Relaxed structures: Co3NiSi8

In Co3NiSi8 at 5 GPa, every Co atom was replaced by Ru or Pt. Each began in the structure of Co3NiSi8, and the atoms and the lattice relaxed at 5 GPa within its symmetry.

Ru3NiSi8 (Cmmm), at 5 GPa, relaxed in PBEsol (VASP):
{"group": "Cmmm", "cell": {"a": 7.995, "b": 11.863, "c": 3.502}, "sites": [["Ni", "2d", 0, 0, 0.5], ["Ru", "2c", 0, 0.5, 0.5], ["Ru", "4e", 0.25, 0.25, 0], ["Si", "4i", 0, 0.1291, 0], ["Si", "4i", 0, 0.3604, 0], ["Si", "8q", 0.2423, 0.1089, 0.5]]}

Pt3NiSi8 (Cmmm), at 5 GPa, relaxed in PBEsol (VASP):
{"group": "Cmmm", "cell": {"a": 7.968, "b": 11.204, "c": 3.984}, "sites": [["Ni", "2d", 0, 0, 0.5], ["Pt", "2c", 0, 0.5, 0.5], ["Pt", "4e", 0.25, 0.25, 0], ["Si", "4i", 0, 0.1163, 0], ["Si", "4i", 0, 0.3746, 0], ["Si", "8q", 0.2388, 0.1202, 0.5]]}
